Relaxed structures: Ba2YInSe5

Biaxial strain was applied to Ba2YInSe5 in the (001) plane. Positive strain is tensile. The atoms and the rest of the lattice relaxed, so that the only stress is the imposed one.

Ba2YInSe5 (Cmc21), relaxed in PBEsol (GPAW):
{"group": "Cmc2_1", "cell": {"a": 4.247, "b": 18.663, "c": 13.174}, "sites": [["Ba", "4a", 0, 0.1177, 0.1822], ["Ba", "4a", 0, 0.1324, 0.8132], ["In", "4a", 0, 0.4485, 0.9384], ["Se", "4a", 0, 0.0506, 0.5542], ["Se", "4a", 0, 0.2914, 0.1568], ["Se", "4a", 0, 0.3126, 0.8674], ["Se", "4a", 0, 0.3573, 0.5002], ["Se", "4a", 0, 0.4947, 0.2642], ["Y", "4a", 0, 0.2108, 0.5165]]}

Ba2YInSe5 (Cmc21), +1.5% biaxial strain in the (001) plane, relaxed in r2SCAN (VASP):
{"group": "Cmc2_1", "cell": {"a": 4.353, "b": 19.283, "c": 13.236}, "sites": [["Ba", "4a", 0, 0.118, 0.1807], ["Ba", "4a", 0, 0.1294, 0.8125], ["In", "4a", 0, 0.4428, 0.9372], ["Se", "4a", 0, 0.0532, 0.5495], ["Se", "4a", 0, 0.2907, 0.1585], ["Se", "4a", 0, 0.3117, 0.8692], ["Se", "4a", 0, 0.3543, 0.4999], ["Se", "4a", 0, 0.4972, 0.2672], ["Y", "4a", 0, 0.2116, 0.5184]]}

Ba2YInSe5 (Cmc21), +1.5% biaxial strain in the (001) plane, relaxed in PBEsol (GPAW):
{"group": "Cmc2_1", "cell": {"a": 4.311, "b": 18.942, "c": 12.983}, "sites": [["Ba", "4a", 0, 0.1181, 0.1821], ["Ba", "4a", 0, 0.1298, 0.8123], ["In", "4a", 0, 0.4443, 0.9392], ["Se", "4a", 0, 0.0527, 0.5547], ["Se", "4a", 0, 0.2912, 0.1576], ["Se", "4a", 0, 0.3114, 0.8661], ["Se", "4a", 0, 0.3558, 0.4999], ["Se", "4a", 0, 0.4963, 0.2646], ["Y", "4a", 0, 0.2116, 0.5166]]}

Ba2YInSe5 (Cmc21), +3% biaxial strain in the (001) plane, relaxed in r2SCAN (VASP):
{"group": "Cmc2_1", "cell": {"a": 4.417, "b": 19.568, "c": 13.055}, "sites": [["Ba", "4a", 0, 0.1187, 0.1811], ["Ba", "4a", 0, 0.1269, 0.8113], ["In", "4a", 0, 0.4394, 0.9381], ["Se", "4a", 0, 0.0559, 0.5499], ["Se", "4a", 0, 0.2906, 0.159], ["Se", "4a", 0, 0.311, 0.868], ["Se", "4a", 0, 0.3532, 0.4996], ["Se", "4a", 0, 0.4988, 0.2677], ["Y", "4a", 0, 0.2125, 0.5184]]}

Ba2YInSe5 (Cmc21), +3% biaxial strain in the (001) plane, relaxed in PBEsol (GPAW):
{"group": "Cmc2_1", "cell": {"a": 4.375, "b": 19.222, "c": 12.805}, "sites": [["Ba", "4a", 0, 0.1185, 0.1823], ["Ba", "4a", 0, 0.1274, 0.8116], ["In", "4a", 0, 0.4406, 0.9397], ["Se", "4a", 0, 0.055, 0.5547], ["Se", "4a", 0, 0.2911, 0.1584], ["Se", "4a", 0, 0.3104, 0.8649], ["Se", "4a", 0, 0.3544, 0.4998], ["Se", "4a", 0, 0.4978, 0.2649], ["Y", "4a", 0, 0.2123, 0.5168]]}

Ba2YInSe5 (Cmc21), +4.5% biaxial strain in the (001) plane, relaxed in r2SCAN (VASP):
{"group": "Cmc2_1", "cell": {"a": 4.481, "b": 19.853, "c": 12.887}, "sites": [["Ba", "4a", 0, 0.1197, 0.1818], ["Ba", "4a", 0, 0.1246, 0.8105], ["In", "4a", 0, 0.4364, 0.9386], ["Se", "4a", 0, 0.0587, 0.5499], ["Se", "4a", 0, 0.2907, 0.1596], ["Se", "4a", 0, 0.3104, 0.8668], ["Se", "4a", 0, 0.3521, 0.4996], ["Se", "4a", 0, 0.4998, 0.768], ["Y", "4a", 0, 0.2132, 0.5184]]}

Ba2YInSe5 (Cmc21), +4.5% biaxial strain in the (001) plane, relaxed in PBEsol (GPAW):
{"group": "Cmc2_1", "cell": {"a": 4.439, "b": 19.502, "c": 12.639}, "sites": [["Ba", "4a", 0, 0.1193, 0.1828], ["Ba", "4a", 0, 0.1252, 0.8112], ["In", "4a", 0, 0.4373, 0.94], ["Se", "4a", 0, 0.0575, 0.5542], ["Se", "4a", 0, 0.2912, 0.1591], ["Se", "4a", 0, 0.3096, 0.8638], ["Se", "4a", 0, 0.3531, 0.4998], ["Se", "4a", 0, 0.4992, 0.2651], ["Y", "4a", 0, 0.2129, 0.5171]]}

Ba2YInSe5 (Cmc21), +4.5% biaxial strain in the (001) plane, other dimensions held, relaxed in r2SCAN (VASP):
{"group": "Cmc2_1", "cell": {"a": 4.481, "b": 19.853, "c": 13.429}, "sites": [["Ba", "4a", 0, 0.1205, 0.1797], ["Ba", "4a", 0, 0.127, 0.812], ["In", "4a", 0, 0.4374, 0.936], ["Se", "4a", 0, 0.0579, 0.5449], ["Se", "4a", 0, 0.2912, 0.1578], ["Se", "4a", 0, 0.3102, 0.8719], ["Se", "4a", 0, 0.3514, 0.5003], ["Se", "4a", 0, 0.4999, 0.7706], ["Y", "4a", 0, 0.2119, 0.5199]]}

Ba2YInSe5 (Cmc21), +4.5% biaxial strain in the (001) plane, other dimensions held, relaxed in PBEsol (GPAW):
{"group": "Cmc2_1", "cell": {"a": 4.439, "b": 19.502, "c": 13.175}, "sites": [["Ba", "4a", 0, 0.1202, 0.1807], ["Ba", "4a", 0, 0.1273, 0.8118], ["In", "4a", 0, 0.4385, 0.9381], ["Se", "4a", 0, 0.0573, 0.5501], ["Se", "4a", 0, 0.2917, 0.1569], ["Se", "4a", 0, 0.3098, 0.8689], ["Se", "4a", 0, 0.3527, 0.5], ["Se", "4a", 0, 0.4993, 0.2684], ["Y", "4a", 0, 0.212, 0.5182]]}
